Trigonal Pb2CaB6O12 from first principles

Pb2CaB6O12 was derived from Ba2CaB6O12 (R-3) by replacing Ba by Pb.

Method
HSE06: hybrid DFT (VASP), gave the structure
r2SCAN: meta-GGA DFT (VASP), relaxed for itself
MACE-MPA-0: machine-learned potential, relaxed for itself
mBEEF: meta-GGA DFT (VASP), relaxed for itself

Computing times, on virtual CPUs of a shared Intel Xeon server
Method | k-points | One run
HSE06 (VASP) | 2×2×2 | 4.3 min on 6 CPUs
r2SCAN (VASP) | 4×4×4 | 3.4 min on 2 CPUs
mBEEF (VASP) | 4×4×4 | 2.8 min on 4 CPUs
mBJ (VASP) | 4×4×4 | 7.1 min on 1 CPU
r2SCANh (VASP) | 2×2×2 | 97 s on 6 CPUs
HSE06+BSE (VASP) | 4×4×4 | 23 min on 16 CPUs
MACE-MPA-0 | n/a | under 1 s on 1 CPU
One run is the wall time to compute the 21-atom cell from scratch, at fixed geometry with those k-points, plus any analysis of its bands, orbitals and charges, which differs between methods. Semilocal runs correct the energies, forces and stresses of HSE06 (VASP) for a coarse k-mesh, and a single run's time leaves them out. The time of a method with +BSE in its name includes its semilocal bands and screening, but not the run whose gap it borrows.

Spin-orbit coupling is left out of the properties listed below, though the crystal holds Pb. Optical values are for the mean permittivity over polarisations, from direct transitions, broadened by 0.1 eV or more, and lack excitons, local fields and phonons. They have a k-mesh of their own (6×6×6), which can leave them a few per cent off. For HSE06 they come from its own bands, often on a coarser mesh. The onset of absorption is not the band gap. In tests on known crystals, it was typically 23% too low in PBEsol and 8% too low in r2SCAN, but 9% too high with the hybrid HSE06. In tests on transparent crystals, the index at 589 nm was typically 11% too high in PBEsol and 6% too high in r2SCAN, and 3 or 4% off with the hybrid HSE06. mBEEF is a meta-GGA that was fitted to molecules, solids and adsorption together. mBEEF typically makes a semiconductor's gap 0.5 eV too narrow. The HSE06 k-mesh is coarse, which can put its gap about 0.1 eV off.

Structure
{"space_group": "R-3 (No. 148, hexagonal axes)", "abc_angstrom": [7.145, 7.145, 17.913], "angles": [90, 90, 120], "sites": [["B", "18f", 0.2188, 0.166, 0.4203], ["O", "18f", 0.2341, 0.243, 0.0915], ["O", "18f", 0.0513, 0.2126, 0.4186], ["Ca", "3a", 0, 0, 0], ["Pb", "6c", 0, 0, 0.1883]]}

Ca has 6 O at 2.37 Å; B has 3 O at 1.33 to 1.39 Å; Pb has 3 O at 2.43 Å.

Properties
Property | HSE06 | r2SCAN | MACE-MPA-0 | mBEEF
Band gap (eV) | 5.82 | 4.84 | n/a | 4.91
Formation energy (eV/atom) | −2.402 | −2.496 | −2.465 | −2.520
Volume per atom (Å³) | 12.57 | 11.99 | 12.46 | 12.65
Onset of strong absorption (10 per μm), in eV | 6.29 | 5.47 | n/a | 5.39
Reflectance at 589 nm (%) | 7.0 | 8.8 | n/a | 8.2
Refractive index at 589 nm | 1.72 | 1.85 | n/a | 1.80

In HSE06 the gap is indirect; the valence edge is mainly O p and Pb s. Excitons were added by the Bethe-Salpeter equation (HSE06+BSE, in VASP), on PBEsol bands moved rigidly to the gap of HSE06. In tests, such excitons' binding energies lay up to 35% above those of published calculations. The ions are held still. In a polar crystal their screening weakens the real binding, at times severalfold if it is well under 1 eV. The equation's k-mesh and limited bands can put its refractive index 5% off, or 10% near the absorption edge. HSE06's gap is often 1 to 3 eV too narrow in a wide-gap crystal, and about 1 eV in a thin film, which puts the excitons too low by as much, and an index up to 15% too high. In HSE06+BSE, the lowest direct exciton's binding energy is 1.01 eV, the lowest bright exciton's energy is 5.11 eV, the onset of strong absorption is 4.90 eV and the mean refractive index at 589 nm is 1.92. The binding energy counts from the smallest direct gap, and that exciton is bright.

Stability
At 0 K, MACE-MPA-0 finds no imaginary vibration at the zone centre.